Sr2Cu2Cr2TeS5 (Pm)

Sr2Cu2Cr2TeS5 was built from BaCuCrTe3 (P21/m) by replacing 83.3% of the Te by S in an ordered pattern, then replacing Ba by Sr.

Method
The geometry is from r2SCAN (our DFT code, 500 eV cutoff) under symmetry constraints. Single-point runs followed with G0W0@r2SCAN (VASP). Values from PBEsol (our DFT code) follow a separate relaxation.

Computing times, on virtual CPUs of a shared AMD EPYC server
Method | k-points | One run
r2SCAN (our DFT code) | 3×7×3 | 2.8 min on 1 CPU
PBEsol (our DFT code) | 3×7×3 | 76 s on 1 CPU
mBJ (VASP) | 3×7×3 | not given
SCAN+rVV10 (VASP) | 3×7×3 | not given
HSE06 (our DFT code) | 2×4×2 | 2.4 min on 2 CPUs
HSEsol (our DFT code) | 2×4×2 | 2.2 min on 2 CPUs
G0W0@r2SCAN (VASP) | 2×4×2 | not given
PBEsol+DMFT (w2dynamics) | 10×4×4 | not given
One run is the wall time to compute the 12-atom cell from scratch, at fixed geometry with those k-points, plus any analysis of its bands, orbitals and charges, which differs between methods. Semilocal runs correct the energies, forces and stresses of HSE06 (our DFT code) and HSEsol (our DFT code) for a coarse k-mesh, and a single run's time leaves them out. DMFT's k-points and times are for primitive cells, which can have fewer atoms, and one run covers its bands and all the iterations of its loop.

The G0W0@r2SCAN gap is rough, as its basis and k-mesh aren't fully converged. Spin-orbit coupling is left out of the properties listed below, though the crystal holds Te. The formation energy's elemental references include the S8 molecule. Bulk Sr2Cu2Cr2TeS5 was computed with parallel spins. At its relaxed geometry under PBEsol, the lower of two antiparallel starts ends within 15 meV per magnetic atom, so the true order is left open.

Structure
The crystal is monoclinic (Pm). Its primitive cell in extended XYZ format, in Å:
12
Lattice="8.064 0 0.0458 0 3.8171 0 -2.4305 0 8.0673" pbc="T T T"
Cr 5.153 2.863 1.255
Cr 0.611 0.954 6.77
Cu -0.765 2.863 4.785
Cu 6.443 0.954 3.369
S -1.051 2.863 7.017
S 6.752 0.954 1.045
S 2.292 2.863 6.89
S 5.168 2.863 3.758
S 0.564 0.954 4.32
Te 3.294 0.954 1.379
Sr 0.732 2.863 2.01
Sr 4.61 0.954 6.08

Properties
Method | Band gap (eV) | Formation energy (eV/atom) | Spin moment per atom (μB) | Volume per atom (Å³)
r2SCAN | 0.41 | −1.202 | 0.50 | 20.73
G0W0@r2SCAN | 1.24 | n/a | n/a | n/a
PBEsol | 0.13 | −0.963 | 0.50 | 19.73

In r2SCAN the valence edge is mainly S p and Cu d; the conduction edge is mainly Cr d. Dynamical mean-field theory (PBEsol+DMFT in w2dynamics; U = 4.5 eV and J = 0.7 eV on Cr d; a static U of 3 eV on S p and 2 eV on Te p) describes the paramagnet at 600 K. Such results depend on U and J, and a gap is typically 0.6 eV off. The paramagnet is an insulator, whose states are 18% Cr d just below the gap and 52% just above. It has a gap of about 0.8 eV and unscreened d moments of up to 3.2 μB.

Stability
At 0 K, PBEsol finds no imaginary vibration at the zone centre.